Relaxed structures: K2OsBr6

Films of K2OsBr6 with (110) faces were cut to different thicknesses. Each has the bulk's composition, and bare surfaces. Indices refer to the conventional cell of the ordered crystal (C2/m). The in-plane lattice was held at the bulk's, and all atoms relaxed.

The (110) surface of K2OsBr6 (C2/m), 5.9 Å film, spin-polarized, relaxed in HSE06:
9
Lattice="7.3448 0.1098 0 -3.4395 6.5523 0 0 0 16.0978" pbc="T T F"
Br 1.675 3.04 6.553
Br 0.571 6.375 6.573
Br -1.756 3.706 6.689
K 0.066 0.068 7.041
Os 0.232 4.384 8.049
K 3.838 2.149 9.056
Br 2.22 5.062 9.408
Br -0.107 2.394 9.525
Br -1.211 5.728 9.545

The (110) surface of K2OsBr6 (C2/m), 5.9 Å film, spin-polarized, relaxed in PBEsol:
9
Lattice="7.177 -0.0005 0 -3.4567 6.3251 0 0 0 16.0978" pbc="T T F"
Br 1.741 2.969 6.588
Br 0.391 6.196 6.597
Br -1.724 3.395 6.651
K 0.089 0.021 6.957
Os 0.163 4.196 8.049
K 3.694 2.046 9.14
Br 2.05 4.997 9.447
Br -0.065 2.196 9.5
Br -1.415 5.423 9.51

The (110) surface of K2OsBr6 (C2/m), 5.9 Å film, spin-polarized, relaxed in r2SCAN:
9
Lattice="7.2271 0.0807 0 -3.4092 6.4779 0 0 0 16.0978" pbc="T T F"
Br 1.706 3.052 6.53
Br 0.469 6.352 6.581
Br -1.761 3.578 6.691
K 0.098 0.077 6.982
Os 0.212 4.325 8.049
K 3.735 2.095 9.115
Br 2.185 5.072 9.406
Br -0.045 2.298 9.517
Br -1.282 5.598 9.568

The (110) surface of K2OsBr6 (C2/m), 17.6 Å film, spin-polarized, relaxed in HSE06:
27
Lattice="7.3448 0.1098 0 -3.4395 6.5523 0 0 0 27.8143" pbc="T T F"
Br 1.553 3.187 6.334
Br 0.362 6.511 6.379
Br -1.914 3.763 6.568
K -0.043 0.201 6.814
Os 0.111 4.498 7.823
Br 2.102 5.227 9.157
K 3.773 2.251 9.301
Br -0.139 2.51 9.344
Br -1.323 5.803 9.375
Br 4.144 4.086 12.278
K 0.256 4.363 12.39
Br 5.359 0.797 12.499
Br 1.9 1.371 12.677
Os 3.904 2.216 13.907
Br -1.437 2.952 15.137
Br 2.448 3.636 15.315
K -3.233 6.512 15.424
Br 3.664 0.346 15.536
Br -1.654 5.073 18.44
Br 0.601 1.813 18.47
K 4.035 2.182 18.514
Br 2.265 5.758 18.657
Os -3.088 6.377 19.991
K 0.506 4.122 21
Br 2.377 0.56 21.247
Br 4.006 4.474 21.435
Br 6.255 1.246 21.48

The (110) surface of K2OsBr6 (C2/m), 17.6 Å film, spin-polarized, relaxed in PBEsol:
27
Lattice="7.177 -0.0005 0 -3.4567 6.3251 0 0 0 27.8143" pbc="T T F"
Br 1.761 2.951 6.612
Br 0.396 6.194 6.585
Br -1.728 3.377 6.689
K 0.103 0.035 6.942
Os 0.178 4.202 8.037
Br 2.063 5.016 9.426
K 3.729 2.054 9.455
Br -0.04 2.23 9.53
Br -1.385 5.444 9.505
Br 3.989 4.015 12.396
Br 5.347 0.791 12.477
K 0.228 4.191 12.479
Br 1.876 1.217 12.575
Os 3.783 2.067 13.907
Br -1.487 2.917 15.24
Br 2.22 3.342 15.337
K -3.295 6.268 15.335
Br 3.578 0.118 15.418
Br 0.43 1.904 18.285
Br -1.682 5.015 18.309
K 3.837 2.079 18.36
Br 2.046 5.442 18.389
Os -3.245 6.257 19.778
K 0.286 4.098 20.873
Br 2.118 0.757 21.125
Br 5.805 1.182 21.203
Br 3.714 4.264 21.23

The (110) surface of K2OsBr6 (C2/m), 17.6 Å film, spin-polarized, relaxed in r2SCAN:
27
Lattice="7.2271 0.0807 0 -3.4092 6.4779 0 0 0 27.8143" pbc="T T F"
Br 1.602 3.18 6.374
Br 0.315 6.48 6.48
Br -1.887 3.642 6.659
K 0.045 0.201 6.852
Os 0.132 4.431 7.907
Br 2.124 5.199 9.226
K 3.725 2.17 9.389
Br -0.045 2.418 9.423
Br -1.332 5.683 9.49
Br 4.016 4.082 12.312
Br 5.307 0.804 12.442
K 0.26 4.317 12.407
Br 1.826 1.304 12.676
Os 3.833 2.172 13.907
Br -1.387 2.959 15.138
Br 2.36 3.54 15.373
K -3.23 6.424 15.408
Br 3.65 0.262 15.503
Br -1.638 5.059 18.324
Br 0.484 1.846 18.391
K 3.941 2.175 18.425
Br 2.133 5.623 18.588
Os -3.102 6.311 19.907
K 0.394 4.062 20.962
Br 2.326 0.622 21.155
Br 3.941 4.342 21.335
Br 6.064 1.165 21.441
